Relaxed structures: Ti6IrAu

A uniaxial stress strained Ti6IrAu along [001]. Positive strain is tensile. The atoms and the rest of the lattice relaxed, so that the only stress is the imposed one.

Ti6IrAu (Pm-3), -1.5% uniaxial strain along [001], relaxed in PBEsol (GPAW):
{"group": "Pmmm", "cell": {"a": 4.923, "b": 5.022, "c": 5.025}, "sites": [["Au", "1a", 0, 0, 0], ["Ir", "1h", 0.5, 0.5, 0.5], ["Ti", "2j", 0.254, 0, 0.5], ["Ti", "2o", 0.5, 0.2546, 0], ["Ti", "2r", 0, 0.5, 0.253]]}

Ti6IrAu (Pm-3), +1.5% uniaxial strain along [001], relaxed in PBEsol (GPAW):
{"group": "Pmmm", "cell": {"a": 4.974, "b": 4.977, "c": 5.073}, "sites": [["Au", "1a", 0, 0, 0], ["Ir", "1h", 0.5, 0.5, 0.5], ["Ti", "2j", 0.2534, 0, 0.5], ["Ti", "2o", 0.5, 0.2548, 0], ["Ti", "2r", 0, 0.5, 0.2537]]}

Ti6IrAu (Pm-3), +3% uniaxial strain along [001], relaxed in PBEsol (GPAW):
{"group": "Pmmm", "cell": {"a": 4.948, "b": 4.96, "c": 5.148}, "sites": [["Au", "1a", 0, 0, 0], ["Ir", "1h", 0.5, 0.5, 0.5], ["Ti", "2j", 0.2528, 0, 0.5], ["Ti", "2o", 0.5, 0.2556, 0], ["Ti", "2r", 0, 0.5, 0.2534]]}

Ti6IrAu (Pm-3), +3% uniaxial strain along [001], other dimensions held, relaxed in PBEsol (GPAW):
{"group": "Pmmm", "cell": {"a": 4.998, "b": 4.998, "c": 5.148}, "sites": [["Au", "1a", 0, 0, 0], ["Ir", "1h", 0.5, 0.5, 0.5], ["Ti", "2j", 0.2532, 0, 0.5], ["Ti", "2o", 0.5, 0.2553, 0], ["Ti", "2r", 0, 0.5, 0.2538]]}
